Crystal record: TiHfZr2 (Cmmm)

TiHfZr2 was modelled from ScHfZr2 (Cmmm) by replacing Sc by Ti.

Our DFT code relaxed the cell in PBEsol, with our DFT code's soft PAW datasets, plane waves to 420 eV, Gaussian smearing of 0.1 eV. A copy was also relaxed with the machine-learned potential PET-MAD-S 1.6.

Computing times, on virtual CPUs of a shared AMD EPYC server
Method | k-points | One run
PBEsol (our DFT code) | 8×8×13 | 49 s on 1 CPU
r2SCAN (our DFT code) | 8×8×13 | 82 s on 1 CPU
OFR2 (VASP) | 8×8×13 | not given
HSE06 (our DFT code) | 7×7×11 | 56 s on 4 CPUs
HSE12s (our DFT code) | 7×7×11 | 68 s on 4 CPUs
PET-MAD-S 1.6 | n/a | under 1 s on 1 CPU
One run is the wall time to compute the 4-atom cell from scratch, at fixed geometry with those k-points, plus any analysis of its bands, orbitals and charges, which differs between methods.

The plasma energy is the unscreened one, from the bands' slopes on the Fermi surface, which was sampled on a fine grid of its own, and not on the k-mesh. It is not the plasmon's energy, which is shifted by transitions between bands. Among metals that have been measured, Drude fits to optical data mostly come within 10% of such values for simple and noble metals. They are up to about 40% lower for transition metals and their compounds, and lower still for strongly correlated ones. The mean over directions is a root mean square. Spin-orbit coupling can matter with Hf: in tests on metals with 5d elements, it lowered the plasma energy by 5% typically and 17% at most. The resistivity is only the part that phonons cause in a perfect, ordered crystal, by the Boltzmann equation with harmonic phonons and no thermal expansion. In tests, half of 74 compounds measured 1.1 to 2 times r2SCAN's value, or 1.2 to 2.1 times PBEsol's, in part from their defects. A quarter measured more, carbides often several times as much, and a few about a third less than was computed. Spin-orbit coupling is left out, and can matter with Hf: in tests with Ta, W, Re, Ir and Pt, leaving it out put the resistivity 4 to 36% low. With a mean free path under about 3 nm a real metal's resistivity begins to saturate. That is left out, and may be why PBEsol puts titanium's and vanadium's about 25% high. The mean over directions is the inverse of the mean conductivity, and is near a polycrystal's value.

Formation energy (eV/atom): PBEsol gives 0.083, PET-MAD-S 1.6 gives 0.090
Volume per atom (Å³): PBEsol gives 20.74, PET-MAD-S 1.6 gives 21.87
Resistivity from phonons at 300 K (mean over directions), in μΩ cm: PBEsol gives 42.3
Drude plasma energy (mean over directions), in eV: PBEsol gives 6.11

It has no band gap in PBEsol, and the states at the Fermi level are mainly Zr d and Ti d. It has none in HSE06 or HSE12s either.

At 0 K, PBEsol finds no imaginary vibration in a supercell of 64 atoms, though r2SCAN in our DFT code finds an imaginary vibration in a supercell of 64 atoms, which may only come from too few k-points. In PBEsol it is unstable against its elements.

The crystal is orthorhombic (Cmmm). Its primitive cell in extended XYZ format, in Å:
4
Lattice="3.0871 -4.3386 0 3.0871 4.3386 0 0 0 3.0973" pbc="T T T"
Ti 0 0 0
Zr 1.544 2.169 1.549
Zr 1.544 -2.169 1.549
Hf 3.087 0 0